Computed properties of RbKBa5Sr (Amm2)

RbKBa5Sr was modelled from KBa3 (P63/mmc) by replacing 50% of the K by Rb in an ordered pattern, then replacing 16.7% of the Ba by Sr in an ordered pattern.

How was it computed?
The geometry is from r2SCAN (our DFT code, 500 eV cutoff) under symmetry constraints. Values from PBEsol (our DFT code) follow a separate relaxation.

Computing times, on virtual CPUs of a shared Intel Xeon (Granite Rapids) server
Method | k-points | One run
r2SCAN (our DFT code) | 5×5×5 | 3.8 min on 1 CPU
r2SCAN (VASP) | 5×5×5 | not given
PBEsol (our DFT code) | 5×5×5 | 67 s on 1 CPU
One run is the wall time to compute the 8-atom cell from scratch, at fixed geometry with those k-points, plus any analysis of its bands, orbitals and charges, which differs between methods.

The density of states is a broadened average over interpolated bands, and can be 20% or more from the value at the Fermi level itself.

Where are the atoms?
data_RbKBa5Sr
_symmetry_space_group_name_H-M 'Amm2'
_symmetry_Int_Tables_number 38
_cell_length_a 7.581
_cell_length_b 9.221
_cell_length_c 15.848
_cell_angle_alpha 90
_cell_angle_beta 90
_cell_angle_gamma 90
loop_
_atom_site_label
_atom_site_fract_x
_atom_site_fract_y
_atom_site_fract_z
Rb1 0.5 0 0.6674
K1 0 0 0.3338
Sr1 0 0 0.8404
Ba1 0.5 0.257 0.4166
Ba2 0.5 0 0.1616
Ba3 0 0.2431 0.0818

What is known of its stability?
In r2SCAN it is unstable against its elements.

What does the calculation predict?
Property | Method and value
Formation energy (eV/atom) | r2SCAN gives 0.124, PBEsol gives 0.121
Volume per atom (Å³) | r2SCAN gives 69.23, PBEsol gives 61.91
Density of states within 0.4 eV of E_F (states/eV per atom) | r2SCAN gives 1.47, PBEsol gives 1.51

It has no band gap in r2SCAN. Local-orbital LDA in the program SIESTA has no result, as it relaxes the crystal to another structure. The machine-learned potential PET-OMat-S has no result, as its cell changes shape by over a third as it relaxes.